PdFe8Pt (Cmmm)

This crystal was built from MnFe8Co (Cmmm; itself made from MnFe4 by substitution) by replacing Co by Pt, then replacing Mn by Pd.

How was it computed?
VASP relaxed the cell in PBEsol, with PBE PAW potentials (Fe, Pd, Pt), a 500 eV cutoff, Gaussian smearing of 0.1 eV. That geometry also served for r2SCAN (VASP) and HLE17 (VASP). A copy was also relaxed with the machine-learned potential PET-OMat-S.

Computing times, on virtual CPUs of a shared Intel Xeon server
Method | k-points | One run
PBEsol (VASP) | 11×8×8 | not given
r2SCAN (VASP) | 11×8×8 | not given
HLE17 (VASP) | 11×8×8 | not given
PET-OMat-S | n/a | under 1 s on 1 CPU
PBEsol+DMFT (w2dynamics) | 12×8×8 | 21 min on 16 CPUs
One run is the wall time to compute the 10-atom cell from scratch, at fixed geometry with those k-points, plus any analysis of its bands, orbitals and charges, which differs between methods. DMFT's k-points and times are for primitive cells, which can have fewer atoms, and one run covers its bands and all the iterations of its loop.

A machine-learned potential finds that this structure, once disturbed, distorts and gains at least 6 meV per atom. HLE17 is the meta-GGA TPSS with its exchange raised by a quarter and its correlation halved, for band gaps. The density of states is a broadened average over interpolated bands, and can be 20% or more from the value at the Fermi level itself. The spins were started parallel, and another order may lie lower.

Where are the atoms?
{"space_group": "Cmmm (No. 65)", "abc_angstrom": [4.133, 19.808, 2.956], "angles": [90, 90, 90], "sites": [["Pd", "2a", 0, 0, 0], ["Fe", "4j", 0, 0.1072, 0.5], ["Fe", "4j", 0, 0.2982, 0.5], ["Fe", "4i", 0, 0.3931, 0], ["Fe", "4i", 0, 0.2019, 0], ["Pt", "2c", 0, 0.5, 0.5]]}

What does the calculation predict?
Method | Formation energy (eV/atom) | Spin moment per atom (μB) | Volume per atom (Å³) | Density of states at E_F (states/eV per atom)
PBEsol | 0.062 | 2.02 | 12.10 | 0.92
PET-OMat-S | 0.023 | n/a | 12.68 | n/a
r2SCAN | n/a | 2.25 | n/a | 0.59
HLE17 | n/a | 2.25 | n/a | 0.65

It has no band gap in PBEsol, and the states at the Fermi level are mainly Fe d. Dynamical mean-field theory (PBEsol+DMFT in w2dynamics; U = 6.6 eV and J = 0.82 eV on Fe d; U = 5.1 eV and J = 0.7 eV on Pd d) describes the paramagnet at 600 K. Such results depend on U and J. The paramagnet is a bad metal, in which d electrons of Fe scatter too strongly to form quasiparticles, so it has no mass enhancement. It has unscreened d moments of up to 2.3 μB.

What is known of its stability?
At 0 K, PET-OMat-S finds it unstable against strain. In PBEsol it is unstable against its elements.